Relaxed structures: InTaO4

The amount of Tl in InTaO4 was varied, by putting it in place of one In atom in cells of 48 and 24 atoms. In each cell the atoms and the lattice relaxed.

InTaO4 (P2/c), relaxed in HISS:
{"group": "P2/c", "cell": {"a": 4.813, "b": 5.762, "c": 5.143, "beta": 91.33}, "sites": [["In", "2e", 0, 0.1759, 0.75], ["O", "4g", 0.2393, 0.1217, 0.0991], ["O", "4g", 0.2865, 0.3957, 0.5647], ["Ta", "2f", 0.5, 0.3276, 0.25]]}

Tl substituting for In in InTaO4 (P2/c), 12.5% Tl, relaxed in HSE06:
{"group": "C2", "cell": {"a": 14.0, "b": 11.623, "c": 9.702, "beta": 132.39}, "sites": [["In", "2a", 0, 0.9623, 0], ["In", "2b", 0, 0.4627, 0.5], ["In", "2b", 0, 0.9639, 0.5], ["In", "4c", 0.2494, 0.7857, 0.2497], ["In", "4c", 0.2497, 0.7872, 0.7498], ["O", "4c", 0.0742, 0.8142, 0.6934], ["O", "4c", 0.0753, 0.8141, 0.1957], ["O", "4c", 0.076, 0.3139, 0.6953], ["O", "4c", 0.0773, 0.3113, 0.199], ["O", "4c", 0.0917, 0.0726, 0.2349], ["O", "4c", 0.0922, 0.5727, 0.736], ["O", "4c", 0.0932, 0.0729, 0.737], ["O", "4c", 0.0968, 0.5765, 0.243], ["O", "4c", 0.1556, 0.6765, 0.0119], ["O", "4c", 0.1559, 0.1766, 0.5127], ["O", "4c", 0.1573, 0.1772, 0.0136], ["O", "4c", 0.1575, 0.6772, 0.5155], ["O", "4c", 0.1747, 0.9366, 0.5544], ["O", "4c", 0.1749, 0.9363, 0.0564], ["O", "4c", 0.175, 0.4359, 0.5554], ["O", "4c", 0.1795, 0.4339, 0.0566], ["Ta", "4c", 0.0006, 0.2109, 0.7494], ["Ta", "4c", 0.0007, 0.7116, 0.2521], ["Ta", "4c", 0.2478, 0.0387, 0.4956], ["Ta", "4c", 0.2495, 0.0396, 0.0015], ["Tl", "2a", 0, 0.4674, 0]]}

Tl substituting for In in InTaO4 (P2/c), 12.5% Tl, relaxed in PBEsol:
{"group": "C2", "cell": {"a": 14.012, "b": 11.631, "c": 9.705, "beta": 132.45}, "sites": [["In", "2a", 0, 0.9625, 0], ["In", "2b", 0, 0.4628, 0.5], ["In", "2b", 0, 0.9642, 0.5], ["In", "4c", 0.2493, 0.7854, 0.2497], ["In", "4c", 0.2495, 0.787, 0.7495], ["O", "4c", 0.0741, 0.815, 0.6933], ["O", "4c", 0.0752, 0.8151, 0.196], ["O", "4c", 0.0761, 0.3147, 0.6955], ["O", "4c", 0.0776, 0.312, 0.1998], ["O", "4c", 0.0916, 0.0734, 0.2342], ["O", "4c", 0.092, 0.5733, 0.7355], ["O", "4c", 0.0933, 0.0736, 0.7367], ["O", "4c", 0.0974, 0.5777, 0.2432], ["O", "4c", 0.1555, 0.6757, 0.0122], ["O", "4c", 0.1557, 0.1759, 0.513], ["O", "4c", 0.1573, 0.1765, 0.0141], ["O", "4c", 0.1575, 0.6764, 0.516], ["O", "4c", 0.1746, 0.9358, 0.554], ["O", "4c", 0.175, 0.435, 0.5551], ["O", "4c", 0.175, 0.9355, 0.0564], ["O", "4c", 0.1802, 0.4327, 0.0565], ["Ta", "4c", 0.0007, 0.7116, 0.2521], ["Ta", "4c", 0.0008, 0.211, 0.7495], ["Ta", "4c", 0.2475, 0.0387, 0.4952], ["Ta", "4c", 0.2495, 0.0396, 0.0017], ["Tl", "2a", 0, 0.4675, 0]]}

Tl substituting for In in InTaO4 (P2/c), 12.5% Tl, relaxed in r2SCAN:
{"group": "C2", "cell": {"a": 14.024, "b": 11.624, "c": 9.717, "beta": 132.42}, "sites": [["In", "2a", 0, 0.9625, 0], ["In", "2b", 0, 0.4629, 0.5], ["In", "2b", 0, 0.9644, 0.5], ["In", "4c", 0.2493, 0.7851, 0.2497], ["In", "4c", 0.2497, 0.7869, 0.7498], ["O", "4c", 0.0742, 0.815, 0.6935], ["O", "4c", 0.0753, 0.8151, 0.1962], ["O", "4c", 0.0762, 0.3147, 0.6956], ["O", "4c", 0.0775, 0.3121, 0.1997], ["O", "4c", 0.0919, 0.073, 0.2344], ["O", "4c", 0.0923, 0.573, 0.7357], ["O", "4c", 0.0937, 0.0733, 0.737], ["O", "4c", 0.0978, 0.5774, 0.2438], ["O", "4c", 0.155, 0.6759, 0.0119], ["O", "4c", 0.1553, 0.1762, 0.5126], ["O", "4c", 0.1571, 0.1768, 0.0139], ["O", "4c", 0.1573, 0.6768, 0.5159], ["O", "4c", 0.1745, 0.9358, 0.5539], ["O", "4c", 0.1748, 0.9354, 0.0562], ["O", "4c", 0.1749, 0.4349, 0.5551], ["O", "4c", 0.18, 0.4327, 0.0563], ["Ta", "4c", 0.0008, 0.7121, 0.2523], ["Ta", "4c", 0.0008, 0.2115, 0.7495], ["Ta", "4c", 0.2475, 0.0382, 0.495], ["Ta", "4c", 0.2495, 0.0391, 0.0017], ["Tl", "2a", 0, 0.4682, 0]]}

Tl substituting for In in InTaO4 (P2/c), 12.5% Tl, relaxed in HISS:
{"group": "C2", "cell": {"a": 13.942, "b": 11.548, "c": 9.654, "beta": 132.37}, "sites": [["In", "2a", 0, 0.962, 0], ["In", "2b", 0, 0.4624, 0.5], ["In", "2b", 0, 0.9637, 0.5], ["In", "4c", 0.2495, 0.786, 0.2497], ["In", "4c", 0.2497, 0.7874, 0.7498], ["O", "4c", 0.0746, 0.8143, 0.6935], ["O", "4c", 0.0755, 0.8142, 0.1958], ["O", "4c", 0.0761, 0.3139, 0.6952], ["O", "4c", 0.0774, 0.3116, 0.1987], ["O", "4c", 0.0914, 0.0724, 0.2345], ["O", "4c", 0.0919, 0.5725, 0.7356], ["O", "4c", 0.0929, 0.0727, 0.7366], ["O", "4c", 0.0963, 0.576, 0.2424], ["O", "4c", 0.1559, 0.6767, 0.0124], ["O", "4c", 0.1563, 0.1769, 0.5131], ["O", "4c", 0.1577, 0.1774, 0.0141], ["O", "4c", 0.1579, 0.6774, 0.516], ["O", "4c", 0.1744, 0.9364, 0.5543], ["O", "4c", 0.1746, 0.9361, 0.0562], ["O", "4c", 0.1748, 0.4357, 0.5555], ["O", "4c", 0.179, 0.434, 0.0566], ["Ta", "4c", 0.0006, 0.2111, 0.7496], ["Ta", "4c", 0.0007, 0.7116, 0.2522], ["Ta", "4c", 0.2479, 0.0386, 0.4957], ["Ta", "4c", 0.2495, 0.0394, 0.0014], ["Tl", "2a", 0, 0.4674, 0]]}

Tl substituting for In in InTaO4 (P2/c), 25% Tl, relaxed in HSE06:
24
Lattice="-4.7276 0 -5.1727 5 0 -5.1851 4.8638 -5.8267 -0.0062" pbc="T T T"
Ta 2.67 -3.904 -9.066
In 0.231 -1.037 -9.089
O 3.903 -5.14 -8.339
O 3.687 -2.323 -8.094
O 1.608 -3.531 -7.428
O 1.367 -0.745 -7.298
Tl 5.034 -4.769 -6.48
Ta 2.592 -1.908 -6.476
O 3.846 -0.709 -5.721
O -1.026 -0.745 -5.649
O -1.268 -3.531 -5.519
O 3.598 -3.477 -5.484
O 1.52 -2.296 -4.855
O 6.381 -2.323 -4.866
O 1.29 -5.104 -4.665
O 6.165 -5.14 -4.62
Ta 2.534 -3.915 -3.887
In 0.109 -1.037 -3.858
O 3.778 -5.104 -3.11
O 3.548 -2.296 -2.919
O 1.47 -3.477 -2.291
O 1.222 -0.709 -2.054
In 4.898 -4.793 -1.301
Ta 2.476 -1.908 -1.298

Tl substituting for In in InTaO4 (P2/c), 25% Tl, relaxed in PBEsol:
24
Lattice="-4.7333 0 -5.1767 4.9978 0 -5.1816 4.8655 -5.8317 -0.0024" pbc="T T T"
Ta 2.664 -3.905 -9.065
In 0.223 -1.041 -9.094
O 3.892 -5.158 -8.344
O 3.688 -2.335 -8.089
O 1.6 -3.527 -7.426
O 1.365 -0.739 -7.304
Tl 5.031 -4.775 -6.476
Ta 2.588 -1.909 -6.474
O 3.84 -0.698 -5.722
O -1.034 -0.739 -5.643
O -1.27 -3.527 -5.521
O 3.6 -3.465 -5.477
O 1.513 -2.305 -4.855
O 6.374 -2.335 -4.863
O 1.289 -5.117 -4.665
O 6.169 -5.158 -4.608
Ta 2.532 -3.919 -3.886
In 0.108 -1.041 -3.853
O 3.775 -5.117 -3.107
O 3.551 -2.305 -2.916
O 1.464 -3.465 -2.294
O 1.223 -0.698 -2.049
In 4.899 -4.792 -1.297
Ta 2.476 -1.909 -1.297

Tl substituting for In in InTaO4 (P2/c), 25% Tl, relaxed in r2SCAN:
24
Lattice="-4.7375 0 -5.1814 5.0068 0 -5.1905 4.8722 -5.8274 -0.0045" pbc="T T T"
Ta 2.672 -3.91 -9.078
In 0.227 -1.042 -9.105
O 3.901 -5.155 -8.355
O 3.697 -2.33 -8.098
O 1.605 -3.528 -7.44
O 1.371 -0.737 -7.314
Tl 5.04 -4.763 -6.487
Ta 2.594 -1.902 -6.484
O -1.034 -0.737 -5.651
O 3.848 -0.698 -5.73
O -1.269 -3.528 -5.525
O 3.606 -3.467 -5.481
O 1.515 -2.3 -4.866
O 6.384 -2.33 -4.876
O 1.293 -5.115 -4.672
O 6.18 -5.155 -4.619
Ta 2.537 -3.922 -3.892
In 0.109 -1.042 -3.86
O 3.781 -5.115 -3.112
O 3.559 -2.3 -2.917
O 1.468 -3.467 -2.302
O 1.226 -0.698 -2.054
In 4.906 -4.787 -1.301
Ta 2.481 -1.902 -1.299

Tl substituting for In in InTaO4 (P2/c), 25% Tl, relaxed in HISS:
24
Lattice="-4.7052 0 -5.153 4.9741 0 -5.1634 4.8396 -5.7879 -0.0052" pbc="T T T"
In 0.229 -1.027 -9.052
Ta 2.655 -3.881 -9.029
O 3.885 -5.105 -8.3
O 3.668 -2.305 -8.064
O 1.597 -3.51 -7.396
O 1.356 -0.736 -7.268
Tl 5.008 -4.737 -6.453
Ta 2.578 -1.894 -6.45
O 3.828 -0.704 -5.694
O -1.02 -0.736 -5.627
O -1.261 -3.51 -5.5
O 3.579 -3.46 -5.466
O 1.51 -2.279 -4.831
O 6.347 -2.305 -4.842
O 1.28 -5.072 -4.648
O 6.13 -5.105 -4.606
Ta 2.521 -3.889 -3.871
In 0.107 -1.027 -3.844
O 3.761 -5.072 -3.094
O 3.531 -2.279 -2.911
O 1.462 -3.46 -2.276
O 1.213 -0.704 -2.049
In 4.873 -4.765 -1.295
Ta 2.464 -1.894 -1.292
